Relaxed structures: TiZn3

In TiZn3, every Zn atom was replaced by Rh, Pd or Pt. Each began in the structure of TiZn3, and the atoms and the lattice relaxed within its symmetry.

TiZn3 (Pm-3m), relaxed in PBE (VASP):
{"group": "Pm-3m", "cell": {"a": 3.924}, "sites": [["Ti", "1a", 0, 0, 0], ["Zn", "3c", 0, 0.5, 0.5]]}

TiRh3 (Pm-3m), relaxed in PBE (VASP):
{"group": "Pm-3m", "cell": {"a": 3.847}, "sites": [["Rh", "3c", 0, 0.5, 0.5], ["Ti", "1a", 0, 0, 0]]}

TiPd3 (Pm-3m), relaxed in PBE (VASP):
{"group": "Pm-3m", "cell": {"a": 3.923}, "sites": [["Pd", "3c", 0, 0.5, 0.5], ["Ti", "1a", 0, 0, 0]]}

TiPt3 (Pm-3m), relaxed in PBE (VASP):
{"group": "Pm-3m", "cell": {"a": 3.946}, "sites": [["Pt", "3c", 0, 0.5, 0.5], ["Ti", "1a", 0, 0, 0]]}

TiPd3 (Pm-3m), held on the lattice of TiZn3, relaxed in PBE (VASP):
{"group": "Pm-3m", "cell": {"a": 3.924}, "sites": [["Pd", "3c", 0, 0.5, 0.5], ["Ti", "1a", 0, 0, 0]]}
